Relaxed structures from a DFT study of Ga on Ge's site in GeSe2 (I-42d)

They can include metastable forms and reference structures, such as a clean host or a free molecule. Learned potentials proposed many of the starting structures, and made any amorphous part.

A periodic cell (GaGe15Se32, charge -1), relaxed in DD-RSH-CAM:
48
Lattice="-11.5864 0 0 0 -11.5864 0 -5.7932 -5.7932 9.6418" pbc="T T T"
Ge -0.003 -5.794 0
Se -10.129 -10.105 1.218
Se -4.38 -10.146 1.219
Se -7.211 -7.25 1.195
Se -1.403 -7.242 1.217
Se -10.19 -4.35 1.219
Se -4.381 -4.345 1.204
Se -7.211 -1.452 1.198
Se -1.462 -1.484 1.2
Ge -11.534 -8.696 2.395
Ge -5.794 -8.69 2.419
Ge -11.641 -2.881 2.388
Ge -5.797 -2.893 2.416
Se -10.137 -13.065 3.568
Se -4.351 -13.075 3.636
Se -13.026 -10.101 3.585
Se -7.231 -10.095 3.647
Se -4.337 -7.265 3.606
Se -7.241 -4.317 3.617
Se -10.154 -7.241 3.655
Se -13.01 -4.333 3.66
Ge -14.459 -8.686 4.801
Ge -8.694 -8.662 4.83
Ge -14.484 -2.921 4.829
Ge -8.718 -2.895 4.798
Se -13.07 -13.042 6.03
Se -7.292 -13.027 5.995
Se -10.11 -10.136 6.02
Se -4.298 -10.146 5.994
Se -13.045 -7.226 5.981
Se -10.127 -4.367 5.973
Se -7.282 -7.244 6.064
Se -4.304 -4.352 6.056
Ge -14.487 -11.586 7.226
Ge -8.691 -11.583 7.224
Ge -14.49 -5.845 7.25
Ge -8.678 -5.735 7.248
Se -13.026 -15.972 8.411
Se -7.269 -15.91 8.418
Se -15.927 -13.007 8.435
Se -10.126 -13.007 8.446
Se -13.038 -10.165 8.436
Se -7.239 -10.166 8.425
Se -15.887 -7.252 8.436
Se -10.131 -7.192 8.424
Ga -5.793 -17.374 9.637
Ge -11.588 -11.587 9.636
Ge -11.586 -5.791 9.631

A periodic cell (GaGe15Se32, net moment 1 μB), relaxed in DD-RSH-CAM:
48
Lattice="-11.5864 0 0 0 -11.5864 0 -5.7932 -5.7932 9.6418" pbc="T T T"
Ge -5.804 -11.56 0.036
Ge -5.79 -5.799 0.016
Se -4.376 -10.131 1.247
Se -1.392 -7.302 1.163
Se -7.207 -7.238 1.235
Se -10.204 -4.324 1.176
Se -4.377 -4.342 1.217
Se -7.221 -1.461 1.202
Se -1.468 -1.352 1.24
Se -10.19 -10.319 1.341
Ge -11.666 -2.882 2.347
Ge -11.549 -8.695 2.419
Ge -5.804 -2.898 2.421
Ge -5.781 -8.671 2.453
Se -10.191 -13.051 3.563
Se -4.36 -13.075 3.64
Se -13.019 -10.111 3.61
Se -10.112 -7.252 3.598
Se -4.313 -7.259 3.642
Se -13.037 -4.327 3.608
Se -7.276 -4.305 3.612
Se -7.211 -10.091 3.675
Ge -8.74 -14.464 4.793
Ge -14.443 -8.681 4.841
Ge -8.692 -8.67 4.843
Ge -2.902 -2.919 4.823
Se -13.044 -13.081 6.035
Se -7.316 -13.001 5.979
Se -4.278 -10.18 5.994
Se -10.143 -10.111 6.027
Se -13.002 -7.225 6.007
Se -4.304 -4.365 6.039
Se -10.172 -4.349 5.96
Se -7.298 -7.22 6.059
Ge -14.464 -11.623 7.225
Ge -8.724 -11.569 7.219
Ge -14.478 -5.843 7.231
Ge -8.702 -5.705 7.217
Se -7.275 -15.863 8.367
Se -15.957 -13.031 8.412
Se -13.045 -10.192 8.448
Se -7.25 -10.168 8.424
Se -15.884 -7.281 8.383
Se -13.093 -15.964 8.492
Se -10.13 -13.005 8.45
Se -10.107 -7.151 8.47
Ga -5.822 -5.811 9.464
Ge -5.802 -11.593 9.618
